Relaxed structures: Al5C3N

Biaxial strain was applied to Al5C3N in the (0001) plane. Positive strain is tensile. The atoms and the rest of the lattice relaxed, so that the only stress is the imposed one.

Al5C3N (P63mc), -2% biaxial strain in the (0001) plane, relaxed in r2SCAN (our DFT code):
{"group": "P6_3mc", "cell": {"a": 3.223, "c": 21.821}, "sites": [["Al", "2a", 0, 0, 0.1857], ["Al", "2a", 0, 0, 0.4974], ["Al", "2b", "1/3", "2/3", 0.0821], ["Al", "2b", "1/3", "2/3", 0.3004], ["Al", "2b", "1/3", "2/3", 0.8921], ["C", "2a", 0, 0, 0.0965], ["C", "2a", 0, 0, 0.3433], ["C", "2b", "1/3", "2/3", 0.9785], ["N", "2b", "1/3", "2/3", 0.2161]]}

Al5C3N (P63mc), -2% biaxial strain in the (0001) plane, relaxed in PBEsol (our DFT code):
{"group": "P6_3mc", "cell": {"a": 3.226, "c": 21.854}, "sites": [["Al", "2a", 0, 0, 0.1857], ["Al", "2a", 0, 0, 0.4974], ["Al", "2b", "1/3", "2/3", 0.0822], ["Al", "2b", "1/3", "2/3", 0.3003], ["Al", "2b", "1/3", "2/3", 0.8922], ["C", "2a", 0, 0, 0.0964], ["C", "2a", 0, 0, 0.3433], ["C", "2b", "1/3", "2/3", 0.9787], ["N", "2b", "1/3", "2/3", 0.2158]]}

Al5C3N (P63mc), -2% biaxial strain in the (0001) plane, relaxed in LDA (GPAW):
{"group": "P6_3mc", "cell": {"a": 3.204, "c": 21.711}, "sites": [["Al", "2a", 0, 0, 0.1857], ["Al", "2a", 0, 0, 0.4975], ["Al", "2b", "1/3", "2/3", 0.0821], ["Al", "2b", "1/3", "2/3", 0.3004], ["Al", "2b", "1/3", "2/3", 0.8921], ["C", "2a", 0, 0, 0.0964], ["C", "2a", 0, 0, 0.3433], ["C", "2b", "1/3", "2/3", 0.9786], ["N", "2b", "1/3", "2/3", 0.2158]]}

Al5C3N (P63mc), -1% biaxial strain in the (0001) plane, relaxed in r2SCAN (our DFT code):
{"group": "P6_3mc", "cell": {"a": 3.256, "c": 21.752}, "sites": [["Al", "2a", 0, 0, 0.1858], ["Al", "2a", 0, 0, 0.4975], ["Al", "2b", "1/3", "2/3", 0.0821], ["Al", "2b", "1/3", "2/3", 0.3004], ["Al", "2b", "1/3", "2/3", 0.8922], ["C", "2a", 0, 0, 0.0963], ["C", "2a", 0, 0, 0.3432], ["C", "2b", "1/3", "2/3", 0.9789], ["N", "2b", "1/3", "2/3", 0.2158]]}

Al5C3N (P63mc), -1% biaxial strain in the (0001) plane, relaxed in PBEsol (our DFT code):
{"group": "P6_3mc", "cell": {"a": 3.259, "c": 21.78}, "sites": [["Al", "2a", 0, 0, 0.1858], ["Al", "2a", 0, 0, 0.4975], ["Al", "2b", "1/3", "2/3", 0.0823], ["Al", "2b", "1/3", "2/3", 0.3003], ["Al", "2b", "1/3", "2/3", 0.8922], ["C", "2a", 0, 0, 0.0962], ["C", "2a", 0, 0, 0.3431], ["C", "2b", "1/3", "2/3", 0.9791], ["N", "2b", "1/3", "2/3", 0.2155]]}

Al5C3N (P63mc), -1% biaxial strain in the (0001) plane, relaxed in LDA (GPAW):
{"group": "P6_3mc", "cell": {"a": 3.237, "c": 21.636}, "sites": [["Al", "2a", 0, 0, 0.1858], ["Al", "2a", 0, 0, 0.4975], ["Al", "2b", "1/3", "2/3", 0.0822], ["Al", "2b", "1/3", "2/3", 0.3005], ["Al", "2b", "1/3", "2/3", 0.8921], ["C", "2a", 0, 0, 0.0962], ["C", "2a", 0, 0, 0.3432], ["C", "2b", "1/3", "2/3", 0.979], ["N", "2b", "1/3", "2/3", 0.2155]]}

Al5C3N (P63mc), +1% biaxial strain in the (0001) plane, relaxed in r2SCAN (our DFT code):
{"group": "P6_3mc", "cell": {"a": 3.322, "c": 21.617}, "sites": [["Al", "2a", 0, 0, 0.1859], ["Al", "2a", 0, 0, 0.4977], ["Al", "2b", "1/3", "2/3", 0.0822], ["Al", "2b", "1/3", "2/3", 0.3004], ["Al", "2b", "1/3", "2/3", 0.8922], ["C", "2a", 0, 0, 0.0959], ["C", "2a", 0, 0, 0.3429], ["C", "2b", "1/3", "2/3", 0.9795], ["N", "2b", "1/3", "2/3", 0.2153]]}

Al5C3N (P63mc), +1% biaxial strain in the (0001) plane, relaxed in PBEsol (our DFT code):
{"group": "P6_3mc", "cell": {"a": 3.325, "c": 21.635}, "sites": [["Al", "2a", 0, 0, 0.186], ["Al", "2a", 0, 0, 0.4976], ["Al", "2b", "1/3", "2/3", 0.0825], ["Al", "2b", "1/3", "2/3", 0.3003], ["Al", "2b", "1/3", "2/3", 0.8922], ["C", "2a", 0, 0, 0.0959], ["C", "2a", 0, 0, 0.3428], ["C", "2b", "1/3", "2/3", 0.9797], ["N", "2b", "1/3", "2/3", 0.2149]]}

Al5C3N (P63mc), +1% biaxial strain in the (0001) plane, relaxed in LDA (GPAW):
{"group": "P6_3mc", "cell": {"a": 3.302, "c": 21.491}, "sites": [["Al", "2a", 0, 0, 0.186], ["Al", "2a", 0, 0, 0.4976], ["Al", "2b", "1/3", "2/3", 0.0824], ["Al", "2b", "1/3", "2/3", 0.3005], ["Al", "2b", "1/3", "2/3", 0.8921], ["C", "2a", 0, 0, 0.0959], ["C", "2a", 0, 0, 0.3429], ["C", "2b", "1/3", "2/3", 0.9797], ["N", "2b", "1/3", "2/3", 0.215]]}

Al5C3N (P63mc), +2% biaxial strain in the (0001) plane, relaxed in r2SCAN (our DFT code):
{"group": "P6_3mc", "cell": {"a": 3.355, "c": 21.55}, "sites": [["Al", "2a", 0, 0, 0.186], ["Al", "2a", 0, 0, 0.4977], ["Al", "2b", "1/3", "2/3", 0.0822], ["Al", "2b", "1/3", "2/3", 0.3004], ["Al", "2b", "1/3", "2/3", 0.8922], ["C", "2a", 0, 0, 0.0958], ["C", "2a", 0, 0, 0.3428], ["C", "2b", "1/3", "2/3", 0.9798], ["N", "2b", "1/3", "2/3", 0.215]]}

Al5C3N (P63mc), +2% biaxial strain in the (0001) plane, relaxed in PBEsol (our DFT code):
{"group": "P6_3mc", "cell": {"a": 3.358, "c": 21.564}, "sites": [["Al", "2a", 0, 0, 0.1861], ["Al", "2a", 0, 0, 0.4976], ["Al", "2b", "1/3", "2/3", 0.0827], ["Al", "2b", "1/3", "2/3", 0.3003], ["Al", "2b", "1/3", "2/3", 0.8922], ["C", "2a", 0, 0, 0.0957], ["C", "2a", 0, 0, 0.3427], ["C", "2b", "1/3", "2/3", 0.98], ["N", "2b", "1/3", "2/3", 0.2147]]}

Al5C3N (P63mc), +2% biaxial strain in the (0001) plane, relaxed in LDA (GPAW):
{"group": "P6_3mc", "cell": {"a": 3.335, "c": 21.42}, "sites": [["Al", "2a", 0, 0, 0.1861], ["Al", "2a", 0, 0, 0.4977], ["Al", "2b", "1/3", "2/3", 0.0825], ["Al", "2b", "1/3", "2/3", 0.3005], ["Al", "2b", "1/3", "2/3", 0.8921], ["C", "2a", 0, 0, 0.0957], ["C", "2a", 0, 0, 0.3427], ["C", "2b", "1/3", "2/3", 0.98], ["N", "2b", "1/3", "2/3", 0.2147]]}

Al5C3N (P63mc), +2% biaxial strain in the (0001) plane, other dimensions held, relaxed in r2SCAN (our DFT code):
{"group": "P6_3mc", "cell": {"a": 3.355, "c": 21.683}, "sites": [["Al", "2a", 0, 0, 0.1859], ["Al", "2a", 0, 0, 0.4977], ["Al", "2b", "1/3", "2/3", 0.0822], ["Al", "2b", "1/3", "2/3", 0.3004], ["Al", "2b", "1/3", "2/3", 0.8923], ["C", "2a", 0, 0, 0.0958], ["C", "2a", 0, 0, 0.3429], ["C", "2b", "1/3", "2/3", 0.9797], ["N", "2b", "1/3", "2/3", 0.2152]]}

Al5C3N (P63mc), +2% biaxial strain in the (0001) plane, other dimensions held, relaxed in PBEsol (our DFT code):
{"group": "P6_3mc", "cell": {"a": 3.358, "c": 21.707}, "sites": [["Al", "2a", 0, 0, 0.186], ["Al", "2a", 0, 0, 0.4976], ["Al", "2b", "1/3", "2/3", 0.0825], ["Al", "2b", "1/3", "2/3", 0.3003], ["Al", "2b", "1/3", "2/3", 0.8923], ["C", "2a", 0, 0, 0.0958], ["C", "2a", 0, 0, 0.3428], ["C", "2b", "1/3", "2/3", 0.9799], ["N", "2b", "1/3", "2/3", 0.2149]]}

Al5C3N (P63mc), +2% biaxial strain in the (0001) plane, other dimensions held, relaxed in LDA (GPAW):
{"group": "P6_3mc", "cell": {"a": 3.335, "c": 21.563}, "sites": [["Al", "2a", 0, 0, 0.186], ["Al", "2a", 0, 0, 0.4977], ["Al", "2b", "1/3", "2/3", 0.0824], ["Al", "2b", "1/3", "2/3", 0.3004], ["Al", "2b", "1/3", "2/3", 0.8922], ["C", "2a", 0, 0, 0.0958], ["C", "2a", 0, 0, 0.3428], ["C", "2b", "1/3", "2/3", 0.9798], ["N", "2b", "1/3", "2/3", 0.2149]]}
